Relaxed structures: ZrMo2O8

Sheets with different numbers of (0001) layers were taken from layered ZrMo2O8, stacked as in the bulk. Indices refer to the conventional cell of the ordered crystal (P-3m1). Each sheet stands free in vacuum, and its atoms and in-plane lattice relaxed.

A sheet of ZrMo2O8 (P-3m1), 1 layer, relaxed in PBE+D3(BJ) (VASP):
11
Lattice="5.9121 0 0 -2.9561 5.1201 0 0 0 19.9272" pbc="T T F"
O 2.956 1.707 6.475
Mo 2.956 1.707 8.168
O 1.481 0.855 8.768
O 4.431 0.855 8.768
O 2.956 3.41 8.768
Zr 0 0 9.964
O 0 1.71 11.16
O -1.475 4.265 11.16
O 1.475 4.265 11.16
Mo 0 3.413 11.759
O 0 3.413 13.453

A sheet of ZrMo2O8 (P-3m1), 2 layers, relaxed in PBE+D3(BJ) (VASP):
22
Lattice="5.9064 0 0 -2.9532 5.1151 0 0 0 25.7502" pbc="T T F"
O 2.953 1.705 6.379
Mo 2.953 1.705 8.072
O 1.476 0.852 8.663
O 4.431 0.852 8.663
O 2.953 3.411 8.663
Zr 0 0 9.857
O 0 1.716 11.048
O -1.467 4.257 11.048
O 1.467 4.257 11.048
Mo 0 3.41 11.646
O 2.953 1.705 12.391
O 0 3.41 13.359
Mo 2.953 1.705 14.104
O 1.486 0.858 14.703
O 4.42 0.858 14.703
O 2.953 3.399 14.703
Zr 0 0 15.893
O 0 1.704 17.088
O -1.477 4.263 17.088
O 1.477 4.263 17.088
Mo 0 3.41 17.678
O 0 3.41 19.371

A sheet of ZrMo2O8 (P-3m1), 3 layers, relaxed in PBE+D3(BJ) (VASP):
33
Lattice="5.9108 0 0 -2.9554 5.1189 0 0 0 31.5732" pbc="T T F"
O 2.955 1.706 6.358
Mo 2.955 1.706 8.051
O 1.477 0.853 8.639
O 4.434 0.853 8.639
O 2.955 3.413 8.639
Zr 0 0 9.831
O 0 1.718 11.02
O -1.468 4.26 11.02
O 1.468 4.26 11.02
Mo 0 3.413 11.616
O 2.955 1.706 12.308
O 0 3.413 13.328
Mo 2.955 1.706 14.02
O 1.484 0.857 14.603
O 4.427 0.857 14.603
O 2.955 3.405 14.603
Zr 0 0 15.787
O 0 1.714 16.971
O -1.471 4.262 16.971
O 1.471 4.262 16.971
Mo 0 3.413 17.554
O 2.955 1.706 18.245
O 0 3.413 19.266
Mo 2.955 1.706 19.957
O 1.488 0.859 20.553
O 4.423 0.859 20.553
O 2.955 3.401 20.553
Zr 0 0 21.742
O 0 1.706 22.934
O -1.478 4.266 22.934
O 1.478 4.266 22.934
Mo 0 3.413 23.522
O 0 3.413 25.215
